Relaxed structures: AuAl

A uniaxial stress strained AuAl along [001]. Positive strain is tensile. The atoms and the rest of the lattice relaxed, so that the only stress is the imposed one.

AuAl (P21/m), +0.5% uniaxial strain along [001], relaxed in r2SCAN:
{"group": "P2_1/m", "cell": {"a": 6.37, "b": 3.323, "c": 6.472, "beta": 92.92}, "sites": [["Al", "2e", 0.0443, 0.75, 0.8202], ["Al", "2e", 0.421, 0.75, 0.3186], ["Au", "2e", 0.1927, 0.25, 0.524], ["Au", "2e", 0.311, 0.25, 0.9934]]}

AuAl (P21/m), +0.5% uniaxial strain along [001], relaxed in PBEsol:
{"group": "P2_1/m", "cell": {"a": 6.354, "b": 3.284, "c": 6.48, "beta": 93.14}, "sites": [["Al", "2e", 0.0408, 0.75, 0.8192], ["Al", "2e", 0.4195, 0.75, 0.3176], ["Au", "2e", 0.1923, 0.25, 0.5279], ["Au", "2e", 0.3123, 0.25, 0.993]]}

AuAl (P21/m), +0.5% uniaxial strain along [001], relaxed in HSE06:
{"group": "P2_1/m", "cell": {"a": 6.371, "b": 3.334, "c": 6.449, "beta": 93.34}, "sites": [["Al", "2e", 0.0422, 0.75, 0.8211], ["Al", "2e", 0.4188, 0.75, 0.3197], ["Au", "2e", 0.1911, 0.25, 0.5262], ["Au", "2e", 0.313, 0.25, 0.9909]]}

AuAl (P21/m), +0.5% uniaxial strain along [001], relaxed in HISS:
{"group": "P2_1/m", "cell": {"a": 6.394, "b": 3.295, "c": 6.439, "beta": 93.33}, "sites": [["Al", "2e", 0.0402, 0.75, 0.8217], ["Al", "2e", 0.4205, 0.75, 0.3206], ["Au", "2e", 0.1907, 0.25, 0.5264], ["Au", "2e", 0.3132, 0.25, 0.9899]]}

AuAl (P21/m), +1% uniaxial strain along [001], relaxed in r2SCAN:
{"group": "P2_1/m", "cell": {"a": 6.363, "b": 3.316, "c": 6.504, "beta": 93.0}, "sites": [["Al", "2e", 0.0434, 0.75, 0.8198], ["Al", "2e", 0.4207, 0.75, 0.3183], ["Au", "2e", 0.193, 0.25, 0.5243], ["Au", "2e", 0.3108, 0.25, 0.993]]}

AuAl (P21/m), +1% uniaxial strain along [001], relaxed in PBEsol:
{"group": "P2_1/m", "cell": {"a": 6.347, "b": 3.275, "c": 6.512, "beta": 93.18}, "sites": [["Al", "2e", 0.04, 0.75, 0.8188], ["Al", "2e", 0.4194, 0.75, 0.3173], ["Au", "2e", 0.1925, 0.25, 0.5282], ["Au", "2e", 0.312, 0.25, 0.9928]]}

AuAl (P21/m), +1% uniaxial strain along [001], relaxed in HSE06:
{"group": "P2_1/m", "cell": {"a": 6.374, "b": 3.319, "c": 6.481, "beta": 93.34}, "sites": [["Al", "2e", 0.0412, 0.75, 0.8206], ["Al", "2e", 0.4192, 0.75, 0.3194], ["Au", "2e", 0.1914, 0.25, 0.5264], ["Au", "2e", 0.3127, 0.25, 0.9908]]}

AuAl (P21/m), +1% uniaxial strain along [001], relaxed in HISS:
{"group": "P2_1/m", "cell": {"a": 6.398, "b": 3.278, "c": 6.471, "beta": 93.33}, "sites": [["Al", "2e", 0.039, 0.75, 0.8212], ["Al", "2e", 0.4208, 0.75, 0.3204], ["Au", "2e", 0.191, 0.25, 0.5268], ["Au", "2e", 0.3129, 0.25, 0.9897]]}

AuAl (P21/m), +1.5% uniaxial strain along [001], relaxed in r2SCAN:
{"group": "P2_1/m", "cell": {"a": 6.355, "b": 3.31, "c": 6.537, "beta": 93.03}, "sites": [["Al", "2e", 0.0429, 0.75, 0.8196], ["Al", "2e", 0.4206, 0.75, 0.3181], ["Au", "2e", 0.1932, 0.25, 0.5244], ["Au", "2e", 0.3106, 0.25, 0.9929]]}

AuAl (P21/m), +1.5% uniaxial strain along [001], relaxed in PBEsol:
{"group": "P2_1/m", "cell": {"a": 6.341, "b": 3.266, "c": 6.544, "beta": 93.21}, "sites": [["Al", "2e", 0.0393, 0.75, 0.8184], ["Al", "2e", 0.4193, 0.75, 0.3169], ["Au", "2e", 0.1928, 0.25, 0.5284], ["Au", "2e", 0.3118, 0.25, 0.9927]]}

AuAl (P21/m), +1.5% uniaxial strain along [001], relaxed in HSE06:
{"group": "P2_1/m", "cell": {"a": 6.375, "b": 3.304, "c": 6.513, "beta": 93.35}, "sites": [["Al", "2e", 0.0403, 0.75, 0.8202], ["Al", "2e", 0.4195, 0.75, 0.3192], ["Au", "2e", 0.1916, 0.25, 0.5266], ["Au", "2e", 0.3124, 0.25, 0.9906]]}

AuAl (P21/m), +1.5% uniaxial strain along [001], relaxed in HISS:
{"group": "P2_1/m", "cell": {"a": 6.439, "b": 3.23, "c": 6.503, "beta": 93.03}, "sites": [["Al", "2e", 0.0381, 0.75, 0.8207], ["Al", "2e", 0.4236, 0.75, 0.3203], ["Au", "2e", 0.1915, 0.25, 0.5267], ["Au", "2e", 0.3122, 0.25, 0.9913]]}

AuAl (P21/m), +1.5% uniaxial strain along [001], other dimensions held, relaxed in r2SCAN:
{"group": "P2_1/m", "cell": {"a": 6.376, "b": 3.332, "c": 6.537, "beta": 92.89}, "sites": [["Al", "2e", 0.0445, 0.75, 0.8197], ["Al", "2e", 0.4212, 0.75, 0.3182], ["Au", "2e", 0.1931, 0.25, 0.5229], ["Au", "2e", 0.3104, 0.25, 0.993]]}

AuAl (P21/m), +1.5% uniaxial strain along [001], other dimensions held, relaxed in PBEsol:
{"group": "P2_1/m", "cell": {"a": 6.36, "b": 3.291, "c": 6.544, "beta": 93.16}, "sites": [["Al", "2e", 0.0409, 0.75, 0.8186], ["Al", "2e", 0.4196, 0.75, 0.317], ["Au", "2e", 0.1926, 0.25, 0.5272], ["Au", "2e", 0.3117, 0.25, 0.993]]}

AuAl (P21/m), +1.5% uniaxial strain along [001], other dimensions held, relaxed in HSE06:
{"group": "P2_1/m", "cell": {"a": 6.367, "b": 3.35, "c": 6.513, "beta": 93.35}, "sites": [["Al", "2e", 0.0424, 0.75, 0.8206], ["Al", "2e", 0.4185, 0.75, 0.3192], ["Au", "2e", 0.1914, 0.25, 0.5254], ["Au", "2e", 0.3125, 0.25, 0.9901]]}

AuAl (P21/m), +1.5% uniaxial strain along [001], other dimensions held, relaxed in HISS:
{"group": "P2_1/m", "cell": {"a": 6.385, "b": 3.316, "c": 6.503, "beta": 93.34}, "sites": [["Al", "2e", 0.0405, 0.75, 0.8212], ["Al", "2e", 0.4199, 0.75, 0.3202], ["Au", "2e", 0.1908, 0.25, 0.5257], ["Au", "2e", 0.3128, 0.25, 0.9892]]}
